Crystal record: Bi4Se4IBr2Cl (Cm)

Bi4Se4IBr2Cl was built from BiSeI (P21/m) by replacing 50% of the I by Br in an ordered pattern, then replacing 50% of the I by Cl in an ordered pattern.

The geometry is from r2SCAN+D3(BJ) (our DFT code, 500 eV cutoff) under symmetry constraints. Values from the hybrid HSE06+D3(BJ) (our DFT code) and rVV10 (our DFT code) follow a separate relaxation.

Computing times, on virtual CPUs of a shared AMD EPYC server
Method | k-points | One run
r2SCAN+D3(BJ) (our DFT code) | 4×4×4 | 2.4 min on 1 CPU
rVV10 (our DFT code) | 4×4×4 | 1.9 min on 1 CPU
r2SCAN+D4 (VASP) | 4×4×4 | not given
DD-PBE0 (VASP) | 2×2×2 | not given
HSE06+D3(BJ) (our DFT code) | 2×2×2 | 73 s on 1 CPU
One run is the wall time to compute the 12-atom cell from scratch, at fixed geometry with those k-points, plus any analysis of its bands, orbitals and charges, which differs between methods. One run of DD-PBE0 (VASP) leaves out the run for its permittivity. Semilocal runs correct the energies, forces and stresses of HSE06+D3(BJ) (our DFT code) for a coarse k-mesh, and a single run's time leaves them out.

Spin-orbit coupling is left out of the properties listed below, though the crystal holds Bi and I. The formation energy's elemental references include the Br2 molecule and the I2 molecule. HSE06+D3(BJ) (our DFT code): In tests on layered crystals, this functional made a layer's own lattice about 1% too small, and put the layers about 3% too close. The HSE06+D3(BJ) k-mesh is coarse, which can put its gap about 0.05 eV off.

Method | Band gap (eV) | Formation energy (eV/atom) | Volume per atom (Å³) | Bulk modulus (GPa)
r2SCAN+D3(BJ) | 1.53 | −0.702 | 32.86 | n/a
HSE06+D3(BJ) | 1.74 | −0.661 | 30.81 | 24
rVV10 | 0.95 | −0.670 | 33.10 | 22

In r2SCAN+D3(BJ) the gap is indirect; the valence edge is mainly Se p; the conduction edge is mainly Bi p.

At 0 K, r2SCAN+D3(BJ) finds no imaginary vibration at the zone centre. Its r2SCAN+D3(BJ) energy of mixing from Bi2Se2IBr and Bi2Se2BrCl in the Pm structure is +3 meV/atom.

{"space_group": "Cm (No. 8)", "abc_angstrom": [12.961, 8.287, 9.72], "angles": [90, 130.95, 90], "sites": [["Se", "2a", 0.9667, 0, 0.9269], ["Se", "2a", 0.4677, 0, 0.9258], ["Se", "4b", 0.2836, 0.25, 0.0741], ["Cl", "2a", 0.0561, 0, 0.5977], ["I", "2a", 0.5193, 0, 0.5906], ["Br", "4b", 0.2109, 0.2536, 0.4054], ["Bi", "2a", 0.9806, 0, 0.2267], ["Bi", "2a", 0.4811, 0, 0.227], ["Bi", "4b", 0.2698, 0.248, 0.7732]]}